Orthorhombic ZrTi3Si4 from first principles

ZrTi3Si4 was built from HfTi3Si4 (Pmm2; itself made from TiSi by substitution) by replacing Hf by Zr.

Structure relaxed by LDA in the program GPAW. Relaxed separately: the machine-learned potential PET-OMAD-S.

Computing times, on virtual CPUs of a shared server
Method | k-points | One run
LDA (GPAW) | 11×5×9 | 2.5 min on 4 CPUs
PET-OMAD-S | n/a | under 1 s on 1 CPU
One run is the wall time to compute the 8-atom cell from scratch, at fixed geometry with those k-points, plus any analysis of its bands, orbitals and charges, which differs between methods.

A machine-learned potential finds that this structure, once disturbed, distorts and gains at least 273 meV per atom. The density of states is a broadened average over interpolated bands, and can be 20% or more from the value at the Fermi level itself.

The crystal is orthorhombic (Pmmm). Its primitive cell in JSON:
{"lattice_angstrom": [[3.6409, 0.0, 0.0], [0.0, 7.5891, 0.0], [0.0, 0.0, 4.2412]], "species": ["Si", "Si", "Si", "Si", "Ti", "Ti", "Ti", "Zr"], "fractional": [[0.0, 0.7566, 0.5508], [0.0, 0.2434, 0.5508], [0.5, 0.2396, 0.0508], [0.5, 0.7604, 0.0508], [0.5, 0.5, 0.5508], [0.5, 0.0, 0.5508], [0.0, 0.0, 0.0508], [0.0, 0.5, 0.0508]]}

At 0 K, PET-OMAD-S finds it unstable, with imaginary vibration at the zone centre (down to 40i cm⁻¹).

Formation energy (eV/atom): LDA gives −0.602, PET-OMAD-S gives −0.600
Volume per atom (Å³): LDA gives 14.65, PET-OMAD-S gives 14.98
Bulk modulus (GPa): PET-OMAD-S gives 127
Density of states at E_F (states/eV per atom): LDA gives 0.56

It has no band gap in LDA, and the states at the Fermi level are mainly Ti d.